Relaxed structures: BiSb3Se3Te3

In BiSb3Se3Te3, every Bi atom was replaced by Sc, Ga, As or In. Each began in the structure of BiSb3Se3Te3, and the atoms and the lattice relaxed within its symmetry.

BiSb3Se3Te3 (R3m), relaxed in PBE+D3(BJ) (VASP):
{"group": "R3m", "cell": {"a": 4.177, "c": 57.919}, "sites": [["Bi", "3a", 0, 0, 0.2014], ["Sb", "3a", 0, 0, 0.3022], ["Sb", "3a", 0, 0, 0.697], ["Sb", "3a", 0, 0, 0.7964], ["Se", "3a", 0, 0, 0.104], ["Se", "3a", 0, 0, 0.6096], ["Se", "3a", 0, 0, 0.999], ["Te", "3a", 0, 0, 0.3938], ["Te", "3a", 0, 0, 0.497], ["Te", "3a", 0, 0, 0.8997]]}

ScSb3Se3Te3 (R3m), relaxed in PBE+D3(BJ) (VASP):
{"group": "R3m", "cell": {"a": 4.095, "c": 58.224}, "sites": [["Sb", "3a", 0, 0, 0.2011], ["Sb", "3a", 0, 0, 0.3033], ["Sb", "3a", 0, 0, 0.6992], ["Sc", "3a", 0, 0, 0.7999], ["Se", "3a", 0, 0, 0.0008], ["Se", "3a", 0, 0, 0.3917], ["Se", "3a", 0, 0, 0.8933], ["Te", "3a", 0, 0, 0.1065], ["Te", "3a", 0, 0, 0.4984], ["Te", "3a", 0, 0, 0.6057]]}

AsSb3Se3Te3 (R3m), relaxed in PBE+D3(BJ) (VASP):
{"group": "R3m", "cell": {"a": 4.095, "c": 57.058}, "sites": [["As", "3a", 0, 0, 0.7988], ["Sb", "3a", 0, 0, 0.1999], ["Sb", "3a", 0, 0, 0.3031], ["Sb", "3a", 0, 0, 0.7003], ["Se", "3a", 0, 0, 0.0023], ["Se", "3a", 0, 0, 0.394], ["Se", "3a", 0, 0, 0.8937], ["Te", "3a", 0, 0, 0.1048], ["Te", "3a", 0, 0, 0.4979], ["Te", "3a", 0, 0, 0.6051]]}

InSb3Se3Te3 (Cm), held on the lattice of BiSb3Se3Te3, relaxed in PBE+D3(BJ) (VASP):
{"group": "Cm", "cell": {"a": 7.236, "b": 4.174, "c": 19.455, "beta": 97.08}, "sites": [["In", "2a", 0.2011, 0, 0.603], ["Sb", "2a", 0.1967, 0.5, 0.0905], ["Sb", "2a", 0.2987, 0.5, 0.3955], ["Sb", "2a", 0.3013, 0, 0.9042], ["Se", "2a", 0.1063, 0, 0.3184], ["Se", "2a", 0.1091, 0.5, 0.827], ["Se", "2a", 0.499, 0.5, 0.9972], ["Te", "2a", 0.3938, 0, 0.1821], ["Te", "2a", 0.3943, 0.5, 0.6828], ["Te", "2a", 0.4998, 0, 0.4993]]}
